Cubic Ba2CoVO6 from first principles

Ba2CoVO6 was derived from Sr2CoNbO6 (Fm-3m) by replacing Nb by V, then replacing Sr by Ba.

Method
Structure relaxed by PBEsol in the program VASP. Also run on that structure: all-electron LDA (FLEUR). Relaxed separately: the machine-learned potential PET-OMat-S.

Computing times, on virtual CPUs of a shared Intel Xeon server
Method | k-points | One run
PBEsol (VASP) | 7×7×7 | not given
LDA (FLEUR) | 7×7×7 | 10 min on 4 CPUs
PET-OMat-S | n/a | under 1 s on 1 CPU
One run is the wall time to compute the 10-atom cell from scratch, at fixed geometry with those k-points, plus any analysis of its bands, orbitals and charges, which differs between methods.

A machine-learned potential finds that this structure, once disturbed, distorts and gains at least 40 meV per atom. PBEsol often misses the gap of magnetic compounds like this one. Bulk Ba2CoVO6 was computed with parallel spins. At its relaxed geometry under PBEsol, one antiparallel start ends about 100 meV per magnetic atom higher, and no other order was tried. A review of the runs doubts the bulk modulus, band gap, volume per atom, spin moment per atom and formation energy from PBEsol (VASP) and LDA (FLEUR), as the run may have ended in a false, metastable or unconverged electronic or spin state.

Properties
Property | Method and value
Formation energy (eV/atom) | PBEsol gives −2.353
Spin moment per atom (μB) | PBEsol gives 0.30, LDA gives 0.19
Volume per atom (Å³) | PBEsol gives 11.93, PET-OMat-S gives 12.92
Bulk modulus (GPa) | PBEsol gives 87

It has no band gap in PBEsol, and the states at the Fermi level are mainly Co d and O p. In GPAW, PBEsol gives a bulk modulus of 130 GPa. The hybrid HSE06 in the program VASP has no result, as it failed a test of convergence. RPA@r2SCAN in the program VASP has no result, as its orbitals don't keep the cell's spin state.

Stability
At 0 K, PBEsol finds no imaginary vibration at the zone centre, though PET-OMat-S finds it unstable against strain.

Structure
data_Ba2CoVO6
_symmetry_space_group_name_H-M 'Fm-3m'
_symmetry_Int_Tables_number 225
_cell_length_a 7.815
_cell_length_b 7.815
_cell_length_c 7.815
_cell_angle_alpha 90
_cell_angle_beta 90
_cell_angle_gamma 90
loop_
_atom_site_label
_atom_site_fract_x
_atom_site_fract_y
_atom_site_fract_z
O1 0 0 0.2568
Co1 0 0 0
Ba1 0.25 0.25 0.25
V1 0 0 0.5